Relaxed structures: WRh2Co

Superlattices of WRh2Co and WPt2Co were built with (001) interfaces. Each has n planes of Rh and then n of Pt, and n was varied. Indices refer to the conventional cell of the ordered crystal (Ama2). On the hexagonal axes of the simpler crystal in which Co and Rh aren't told apart, (001) is of the type {11-20}. Each stands free: its atoms and lattice relaxed, so the two kinds of layer share one in-plane lattice. The two pure crystals are given unstrained, in the same structure.

WPtRhCo (Ama2), 1 + 1 superlattice, spin-polarized, relaxed in PBEsol:
{"group": "Ama2", "cell": {"a": 4.3, "b": 9.234, "c": 5.422}, "sites": [["Co", "4b", 0.25, 0.0801, 0.235], ["Pt", "4b", 0.25, 0.3353, 0.985], ["Rh", "4b", 0.25, 0.0839, 0.7431], ["W", "4b", 0.25, 0.3431, 0.4995]]}

WPtRhCo (Pma2), 2 + 2 superlattice, spin-polarized, relaxed in PBEsol:
{"group": "Pma2", "cell": {"a": 4.317, "b": 9.286, "c": 5.387}, "sites": [["Co", "2c", 0.25, 0.0785, 0.2386], ["Co", "2c", 0.25, 0.5797, 0.7333], ["Pt", "2c", 0.25, 0.0855, 0.7429], ["Pt", "2c", 0.25, 0.337, 0.9839], ["Rh", "2c", 0.25, 0.5838, 0.2432], ["Rh", "2c", 0.25, 0.833, 0.4806], ["W", "2c", 0.25, 0.3402, 0.4944], ["W", "2c", 0.25, 0.8381, 0.0084]]}

WPt2Co (Ama2), spin-polarized, relaxed in PBEsol:
{"group": "Ama2", "cell": {"a": 4.417, "b": 9.293, "c": 5.433}, "sites": [["Co", "4b", 0.25, 0.4221, 0.2687], ["Pt", "4b", 0.25, 0.1652, 0.5183], ["Pt", "4b", 0.25, 0.4124, 0.751], ["W", "4b", 0.25, 0.1593, 0.9994]]}
